Relaxed structures: TaW3N4

In TaW3N4, one W atom in 12 (site 2 of 3) was replaced by Mo, Sn or Sb. All runs used one cell of 32 atoms, in which the atoms and the lattice relaxed.

TaW3N4 (Pmm2), relaxed in HSEsol:
{"group": "Pmm2", "cell": {"a": 2.848, "b": 2.852, "c": 9.874}, "sites": [["N", "1b", 0, 0.5, 0.1654], ["N", "1b", 0, 0.5, 0.6696], ["N", "1d", 0.5, 0.5, 0.4151], ["N", "1d", 0.5, 0.5, 0.917], ["Ta", "1a", 0, 0, 0.5005], ["W", "1a", 0, 0, 0.0005], ["W", "1c", 0.5, 0, 0.246], ["W", "1c", 0.5, 0, 0.7526]]}

TaW3N4 (Pmm2), relaxed in HSE06:
{"group": "Pmm2", "cell": {"a": 2.863, "b": 2.869, "c": 9.923}, "sites": [["N", "1b", 0, 0.5, 0.1654], ["N", "1b", 0, 0.5, 0.6695], ["N", "1d", 0.5, 0.5, 0.4153], ["N", "1d", 0.5, 0.5, 0.9169], ["Ta", "1a", 0, 0, 0.5005], ["W", "1a", 0, 0, 0.0006], ["W", "1c", 0.5, 0, 0.2458], ["W", "1c", 0.5, 0, 0.7526]]}

Mo substituting for W (site 2 of 3) in TaW3N4 (Pmm2), 1 in 12, relaxed in r2SCAN:
{"group": "Fmm2", "cell": {"a": 5.765, "b": 11.498, "c": 19.928}, "sites": [["Mo", "4a", 0, 0, 0.2482], ["N", "8b", 0.25, 0.25, 0.0834], ["N", "8b", 0.25, 0.25, 0.3325], ["N", "8d", 0.2466, 0, 0.8337], ["N", "8d", 0.2499, 0, 0.0837], ["N", "16e", 0.2448, 0.1257, 0.7073], ["N", "16e", 0.25, 0.1251, 0.9597], ["Ta", "8c", 0, 0.1245, 0.375], ["Ta", "8c", 0, 0.1249, 0.8753], ["W", "4a", 0, 0, 0.0014], ["W", "4a", 0, 0, 0.501], ["W", "4a", 0, 0, 0.7483], ["W", "8c", 0, 0.1247, 0.1253], ["W", "8c", 0, 0.1263, 0.6252], ["W", "8c", 0, 0.2496, 0.2476], ["W", "8c", 0, 0.2497, 0.5014]]}

Mo substituting for W (site 2 of 3) in TaW3N4 (Pmm2), 1 in 12, relaxed in PBEsol:
{"group": "Fmm2", "cell": {"a": 5.733, "b": 11.452, "c": 19.858}, "sites": [["Mo", "4a", 0, 0, 0.2517], ["N", "8b", 0.25, 0.25, 0.1676], ["N", "8b", 0.25, 0.25, 0.4165], ["N", "8d", 0.2471, 0, 0.6666], ["N", "8d", 0.2498, 0, 0.4163], ["N", "16e", 0.2458, 0.1257, 0.7926], ["N", "16e", 0.25, 0.1251, 0.0403], ["Ta", "8c", 0, 0.1245, 0.125], ["Ta", "8c", 0, 0.1249, 0.6247], ["W", "4a", 0, 0, 0.4986], ["W", "4a", 0, 0, 0.7515], ["W", "4a", 0, 0, 0.9989], ["W", "8c", 0, 0.1247, 0.3747], ["W", "8c", 0, 0.1259, 0.8748], ["W", "8c", 0, 0.2495, 0.2521], ["W", "8c", 0, 0.2498, 0.9986]]}

Sn substituting for W (site 2 of 3) in TaW3N4 (Pmm2), 1 in 12, relaxed in r2SCAN:
{"group": "Fmm2", "cell": {"a": 5.875, "b": 11.52, "c": 20.127}, "sites": [["N", "8b", 0.25, 0.25, 0.1657], ["N", "8b", 0.25, 0.25, 0.4172], ["N", "8d", 0.2275, 0, 0.6631], ["N", "8d", 0.2285, 0, 0.9166], ["N", "16e", 0.2143, 0.1328, 0.7902], ["N", "16e", 0.2449, 0.1247, 0.0406], ["Sn", "4a", 0, 0, 0.2571], ["Ta", "8c", 0, 0.1253, 0.1243], ["Ta", "8c", 0, 0.1256, 0.6232], ["W", "4a", 0, 0, 0], ["W", "4a", 0, 0, 0.4959], ["W", "4a", 0, 0, 0.7477], ["W", "8c", 0, 0.1157, 0.3881], ["W", "8c", 0, 0.1303, 0.8729], ["W", "8c", 0, 0.2453, 0.9996], ["W", "8c", 0, 0.2478, 0.2505]]}

Sn substituting for W (site 2 of 3) in TaW3N4 (Pmm2), 1 in 12, relaxed in PBEsol:
{"group": "Fmm2", "cell": {"a": 5.827, "b": 11.473, "c": 19.946}, "sites": [["N", "8b", 0.25, 0.25, 0.083], ["N", "8b", 0.25, 0.25, 0.3336], ["N", "8d", 0.2284, 0, 0.8367], ["N", "8d", 0.2461, 0, 0.5828], ["N", "16e", 0.2212, 0.1313, 0.7068], ["N", "16e", 0.2496, 0.1254, 0.46], ["Sn", "4a", 0, 0, 0.2476], ["Ta", "8c", 0, 0.1255, 0.3758], ["Ta", "8c", 0, 0.126, 0.8768], ["W", "4a", 0, 0, 0.002], ["W", "4a", 0, 0, 0.5012], ["W", "4a", 0, 0, 0.7504], ["W", "8c", 0, 0.1235, 0.1196], ["W", "8c", 0, 0.1295, 0.6241], ["W", "8c", 0, 0.2479, 0.2487], ["W", "8c", 0, 0.248, 0.5013]]}

Sn substituting for W (site 2 of 3) in TaW3N4 (Pmm2), 1 in 12, relaxed in HSEsol:
{"group": "Fmm2", "cell": {"a": 5.812, "b": 11.418, "c": 19.954}, "sites": [["N", "8b", 0.25, 0.25, 0.083], ["N", "8b", 0.25, 0.25, 0.3343], ["N", "8d", 0.2279, 0, 0.5832], ["N", "8d", 0.2282, 0, 0.8366], ["N", "16e", 0.2138, 0.1335, 0.71], ["N", "16e", 0.245, 0.1246, 0.4596], ["Sn", "4a", 0, 0, 0.2425], ["Ta", "8c", 0, 0.1252, 0.3756], ["Ta", "8c", 0, 0.1256, 0.8767], ["W", "4a", 0, 0, 0.0045], ["W", "4a", 0, 0, 0.5], ["W", "4a", 0, 0, 0.7523], ["W", "8c", 0, 0.1151, 0.1112], ["W", "8c", 0, 0.1301, 0.6272], ["W", "8c", 0, 0.2452, 0.5005], ["W", "8c", 0, 0.2473, 0.2496]]}

Sb substituting for W (site 2 of 3) in TaW3N4 (Pmm2), 1 in 12, relaxed in r2SCAN:
{"group": "Fmm2", "cell": {"a": 5.869, "b": 11.546, "c": 20.189}, "sites": [["N", "8b", 0.25, 0.25, 0.0823], ["N", "8b", 0.25, 0.25, 0.3345], ["N", "8d", 0.2277, 0, 0.8379], ["N", "8d", 0.2278, 0, 0.5834], ["N", "16e", 0.2154, 0.1326, 0.7096], ["N", "16e", 0.2443, 0.1249, 0.4594], ["Sb", "4a", 0, 0, 0.2422], ["Ta", "8c", 0, 0.1253, 0.877], ["Ta", "8c", 0, 0.1257, 0.3761], ["W", "4a", 0, 0, 0.0044], ["W", "4a", 0, 0, 0.5001], ["W", "4a", 0, 0, 0.7524], ["W", "8c", 0, 0.1166, 0.1106], ["W", "8c", 0, 0.1299, 0.627], ["W", "8c", 0, 0.2453, 0.5], ["W", "8c", 0, 0.2495, 0.2501]]}

Sb substituting for W (site 2 of 3) in TaW3N4 (Pmm2), 1 in 12, relaxed in PBEsol:
{"group": "Fmm2", "cell": {"a": 5.814, "b": 11.522, "c": 20.026}, "sites": [["N", "8b", 0.25, 0.25, 0.1661], ["N", "8b", 0.25, 0.25, 0.4179], ["N", "8d", 0.2301, 0, 0.6624], ["N", "8d", 0.2455, 0, 0.9172], ["N", "16e", 0.2223, 0.1321, 0.7933], ["N", "16e", 0.2493, 0.1254, 0.0398], ["Sb", "4a", 0, 0, 0.2523], ["Ta", "8c", 0, 0.1258, 0.6231], ["Ta", "8c", 0, 0.1261, 0.1231], ["W", "4a", 0, 0, 0.4976], ["W", "4a", 0, 0, 0.7499], ["W", "4a", 0, 0, 0.9989], ["W", "8c", 0, 0.1242, 0.3828], ["W", "8c", 0, 0.131, 0.8752], ["W", "8c", 0, 0.2467, 0.9989], ["W", "8c", 0, 0.2497, 0.2511]]}

Sb substituting for W (site 2 of 3) in TaW3N4 (Pmm2), 1 in 12, relaxed in HSEsol:
{"group": "Fmm2", "cell": {"a": 5.801, "b": 11.446, "c": 20.015}, "sites": [["N", "8b", 0.25, 0.25, 0.1656], ["N", "8b", 0.25, 0.25, 0.4176], ["N", "8d", 0.2267, 0, 0.9168], ["N", "8d", 0.2284, 0, 0.6624], ["N", "16e", 0.2154, 0.1328, 0.7902], ["N", "16e", 0.2447, 0.1249, 0.0404], ["Sb", "4a", 0, 0, 0.2584], ["Ta", "8c", 0, 0.1254, 0.623], ["Ta", "8c", 0, 0.1256, 0.1239], ["W", "4a", 0, 0, 0.4954], ["W", "4a", 0, 0, 0.7475], ["W", "4a", 0, 0, 0.9997], ["W", "8c", 0, 0.116, 0.3897], ["W", "8c", 0, 0.1293, 0.873], ["W", "8c", 0, 0.2456, 0], ["W", "8c", 0, 0.2492, 0.2497]]}

Sb substituting for W (site 2 of 3) in TaW3N4 (Pmm2), 1 in 12, relaxed in HSE06:
{"group": "Fmm2", "cell": {"a": 5.838, "b": 11.506, "c": 20.146}, "sites": [["N", "8b", 0.25, 0.25, 0.1654], ["N", "8b", 0.25, 0.25, 0.4177], ["N", "8d", 0.2249, 0, 0.9165], ["N", "8d", 0.2277, 0, 0.6622], ["N", "16e", 0.214, 0.1328, 0.7898], ["N", "16e", 0.2436, 0.1248, 0.0405], ["Sb", "4a", 0, 0, 0.2595], ["Ta", "8c", 0, 0.1252, 0.6229], ["Ta", "8c", 0, 0.1255, 0.124], ["W", "4a", 0, 0, 0.4954], ["W", "4a", 0, 0, 0.7471], ["W", "4a", 0, 0, 0.9997], ["W", "8c", 0, 0.1155, 0.3908], ["W", "8c", 0, 0.1293, 0.8727], ["W", "8c", 0, 0.2454, 0.0001], ["W", "8c", 0, 0.2493, 0.2495]]}
